Crystal record: HfZrW2N4O4 (P1)

This crystal was built from HfWN2O2 (Pc; itself made from NbNO by substitution) by replacing 50% of the Hf by Zr in an ordered pattern.

How was it computed?
We optimised the atoms and lattice with plane-wave PBEsol in Quantum ESPRESSO. We then ran G0W0@PBEsol (VASP) on the result.

Computing times, on virtual CPUs of a shared server
Method | k-points | One run
PBEsol (Quantum ESPRESSO) | 5×5×5 | 4.4 min on 8 CPUs
LAK (VASP) | 5×5×5 | not given
HSE06@PBE (GPAW) | 3×3×3 | not given
G0W0@PBEsol (VASP) | 2×2×2 | not given
One run is the wall time to compute the 12-atom cell from scratch, at fixed geometry with those k-points, plus any analysis of its bands, orbitals and charges, which differs between methods.

The G0W0@PBEsol gap is rough, as its k-mesh is coarse. Spin-orbit coupling is left out of the properties listed below, though the crystal holds W. In PBEsol, the conduction edge lies off the points of symmetry and was only roughly located, which at times puts the electron mass 10% or more off.

What does the calculation predict?
Property | Method and value
Band gap (eV) | PBEsol gives 0.88, G0W0@PBEsol gives 1.45
Formation energy (eV/atom) | PBEsol gives −1.845
Volume per atom (Å³) | PBEsol gives 10.82
Harmonic-mean electron mass (m_e) | PBEsol gives 0.922

In PBEsol the gap is indirect; the valence edge is mainly N p; the conduction edge is mainly W d. The hybrid HSE06@PBE in the program GPAW disagrees on the band gap, giving 1.98 eV. The machine-learned potential MACE-MPA-0 has no result, as it relaxes the crystal to another structure.

Where are the atoms?
data_HfZrW2N4O4
_symmetry_space_group_name_H-M 'P1'
_symmetry_Int_Tables_number 1
_cell_length_a 5.016
_cell_length_b 5.045
_cell_length_c 5.199
_cell_angle_alpha 89.85
_cell_angle_beta 80.75
_cell_angle_gamma 89.89
loop_
_atom_site_label
_atom_site_fract_x
_atom_site_fract_y
_atom_site_fract_z
N1 0.4271 0.5167 0.0318
N2 0.5356 0.9921 0.4782
N3 0.5375 0.006 0.9769
N4 0.4277 0.484 0.5329
O1 0.0688 0.9448 0.6473
O2 0.9516 0.41 0.8462
O3 0.9514 0.5932 0.3478
O4 0.0716 0.0559 0.1459
Zr1 0.7165 0.2918 0.2184
Hf1 0.7183 0.7078 0.7168
W1 0.2971 0.7907 0.2789
W2 0.2968 0.207 0.7788